Relaxed structures: MgLaZn2In

In MgLaZn2In, one In atom in 5 was replaced by Ge or Pb. All runs used one cell of 25 atoms, in which the atoms and the lattice relaxed.

MgLaZn2In (I-4m2), relaxed in PBEsol (our DFT code):
{"group": "I-4m2", "cell": {"a": 4.381, "c": 11.378}, "sites": [["In", "2d", 0, 0.5, 0.75], ["La", "2a", 0, 0, 0], ["Mg", "2c", 0, 0.5, 0.25], ["Zn", "4e", 0, 0, 0.3942]]}

MgLaZn2In (I-4m2), relaxed in BEEF-vdW (VASP):
{"group": "I-4m2", "cell": {"a": 4.47, "c": 11.676}, "sites": [["In", "2d", 0, 0.5, 0.75], ["La", "2a", 0, 0, 0], ["Mg", "2c", 0, 0.5, 0.25], ["Zn", "4e", 0, 0, 0.3942]]}

MgLaZn2In (I-4m2), relaxed in r2SCAN+SOC (our DFT code):
{"group": "I-4m2", "cell": {"a": 4.428, "c": 11.457}, "sites": [["In", "2d", 0, 0.5, 0.75], ["La", "2a", 0, 0, 0], ["Mg", "2c", 0, 0.5, 0.25], ["Zn", "4e", 0, 0, 0.3938]]}

MgLaZn2In (I-4m2), relaxed in HSE06 (our DFT code):
{"group": "I-4m2", "cell": {"a": 4.453, "c": 11.534}, "sites": [["In", "2d", 0, 0.5, 0.75], ["La", "2a", 0, 0, 0], ["Mg", "2c", 0, 0.5, 0.25], ["Zn", "4e", 0, 0, 0.3934]]}

Ge substituting for In in MgLaZn2In (I-4m2), 1 in 5, relaxed in r2SCAN (our DFT code):
{"group": "I-4", "cell": {"a": 9.835, "c": 11.421}, "sites": [["Ge", "2c", 0, 0.5, 0.25], ["In", "8g", 0.1011, 0.7991, 0.7496], ["La", "2a", 0, 0, 0], ["La", "8g", 0.1008, 0.2994, 0.4971], ["Mg", "2d", 0, 0.5, 0.75], ["Mg", "8g", 0.1012, 0.8013, 0.249], ["Zn", "4e", 0, 0, 0.3938], ["Zn", "8g", 0.0971, 0.306, 0.1109], ["Zn", "8g", 0.0976, 0.3008, 0.8968]]}

Ge substituting for In in MgLaZn2In (I-4m2), 1 in 5, relaxed in PBEsol (our DFT code):
{"group": "I-4", "cell": {"a": 9.731, "c": 11.335}, "sites": [["Ge", "2c", 0, 0.5, 0.25], ["In", "8g", 0.1011, 0.799, 0.7497], ["La", "2a", 0, 0, 0], ["La", "8g", 0.1009, 0.2993, 0.4972], ["Mg", "2d", 0, 0.5, 0.75], ["Mg", "8g", 0.1009, 0.8011, 0.249], ["Zn", "4e", 0, 0, 0.394], ["Zn", "8g", 0.0973, 0.306, 0.1104], ["Zn", "8g", 0.0978, 0.3007, 0.897]]}

Ge substituting for In in MgLaZn2In (I-4m2), 1 in 5, relaxed in BEEF-vdW (VASP):
{"group": "I-4", "cell": {"a": 9.935, "c": 11.618}, "sites": [["Ge", "2c", 0, 0.5, 0.25], ["In", "8g", 0.1008, 0.7988, 0.7496], ["La", "2a", 0, 0, 0], ["La", "8g", 0.1004, 0.2996, 0.4965], ["Mg", "2d", 0, 0.5, 0.75], ["Mg", "8g", 0.101, 0.8012, 0.2487], ["Zn", "4e", 0, 0, 0.394], ["Zn", "8g", 0.0976, 0.3007, 0.8974], ["Zn", "8g", 0.0978, 0.306, 0.1108]]}

Ge substituting for In in MgLaZn2In (I-4m2), 1 in 5, relaxed in r2SCAN+SOC (our DFT code):
{"group": "I-4", "cell": {"a": 9.835, "c": 11.413}, "sites": [["Ge", "2c", 0, 0.5, 0.25], ["In", "8g", 0.1011, 0.7991, 0.7496], ["La", "2a", 0, 0, 0], ["La", "8g", 0.1008, 0.2994, 0.4971], ["Mg", "2d", 0, 0.5, 0.75], ["Mg", "8g", 0.1012, 0.8014, 0.249], ["Zn", "4e", 0, 0, 0.3937], ["Zn", "8g", 0.097, 0.306, 0.1109], ["Zn", "8g", 0.0976, 0.3008, 0.8967]]}

Ge substituting for In in MgLaZn2In (I-4m2), 1 in 5, relaxed in HSE06 (our DFT code):
{"group": "I-4", "cell": {"a": 9.887, "c": 11.489}, "sites": [["Ge", "2c", 0, 0.5, 0.25], ["In", "8g", 0.1012, 0.7991, 0.7496], ["La", "2a", 0, 0, 0], ["La", "8g", 0.1009, 0.2994, 0.4971], ["Mg", "2d", 0, 0.5, 0.75], ["Mg", "8g", 0.1013, 0.8013, 0.2489], ["Zn", "4e", 0, 0, 0.3933], ["Zn", "8g", 0.097, 0.306, 0.1113], ["Zn", "8g", 0.0977, 0.3007, 0.8963]]}

Pb substituting for In in MgLaZn2In (I-4m2), 1 in 5, relaxed in r2SCAN (our DFT code):
{"group": "I-4", "cell": {"a": 9.895, "c": 11.537}, "sites": [["In", "8g", 0.1004, 0.7995, 0.7485], ["La", "2a", 0, 0, 0], ["La", "8g", 0.0998, 0.2994, 0.4999], ["Mg", "2d", 0, 0.5, 0.75], ["Mg", "8g", 0.1012, 0.8031, 0.2497], ["Pb", "2c", 0, 0.5, 0.25], ["Zn", "4e", 0, 0, 0.3946], ["Zn", "8g", 0.0982, 0.3007, 0.8937], ["Zn", "8g", 0.1027, 0.2944, 0.1041]]}

Pb substituting for In in MgLaZn2In (I-4m2), 1 in 5, relaxed in PBEsol (our DFT code):
{"group": "I-4", "cell": {"a": 9.791, "c": 11.452}, "sites": [["In", "8g", 0.1003, 0.7994, 0.7482], ["La", "2a", 0, 0, 0], ["La", "8g", 0.0997, 0.2995, 0.4998], ["Mg", "2d", 0, 0.5, 0.75], ["Mg", "8g", 0.1011, 0.8031, 0.2497], ["Pb", "2c", 0, 0.5, 0.25], ["Zn", "4e", 0, 0, 0.3949], ["Zn", "8g", 0.0979, 0.3008, 0.8941], ["Zn", "8g", 0.1031, 0.2941, 0.1039]]}

Pb substituting for In in MgLaZn2In (I-4m2), 1 in 5, relaxed in BEEF-vdW (VASP):
{"group": "I-4", "cell": {"a": 10.0, "c": 11.746}, "sites": [["In", "8g", 0.1004, 0.7993, 0.7478], ["La", "2a", 0, 0, 0], ["La", "8g", 0.0996, 0.2992, 0.4997], ["Mg", "2d", 0, 0.5, 0.75], ["Mg", "8g", 0.1014, 0.8034, 0.2495], ["Pb", "2c", 0, 0.5, 0.25], ["Zn", "4e", 0, 0, 0.3949], ["Zn", "8g", 0.0969, 0.3012, 0.8943], ["Zn", "8g", 0.1036, 0.2937, 0.104]]}

Pb substituting for In in MgLaZn2In (I-4m2), 1 in 5, relaxed in r2SCAN+SOC (our DFT code):
{"group": "I-4", "cell": {"a": 9.893, "c": 11.525}, "sites": [["In", "8g", 0.1004, 0.7995, 0.7485], ["La", "2a", 0, 0, 0], ["La", "8g", 0.0997, 0.2994, 0.4998], ["Mg", "2d", 0, 0.5, 0.75], ["Mg", "8g", 0.1012, 0.8031, 0.2497], ["Pb", "2c", 0, 0.5, 0.25], ["Zn", "4e", 0, 0, 0.3945], ["Zn", "8g", 0.0981, 0.3008, 0.8937], ["Zn", "8g", 0.1028, 0.2944, 0.1042]]}

Pb substituting for In in MgLaZn2In (I-4m2), 1 in 5, relaxed in HSE06 (our DFT code):
{"group": "I-4", "cell": {"a": 9.947, "c": 11.602}, "sites": [["In", "8g", 0.1004, 0.7994, 0.7483], ["La", "2a", 0, 0, 0], ["La", "8g", 0.0999, 0.2994, 0.4997], ["Mg", "2d", 0, 0.5, 0.75], ["Mg", "8g", 0.1013, 0.8029, 0.2497], ["Pb", "2c", 0, 0.5, 0.25], ["Zn", "4e", 0, 0, 0.3941], ["Zn", "8g", 0.098, 0.3007, 0.8935], ["Zn", "8g", 0.1026, 0.2946, 0.1049]]}
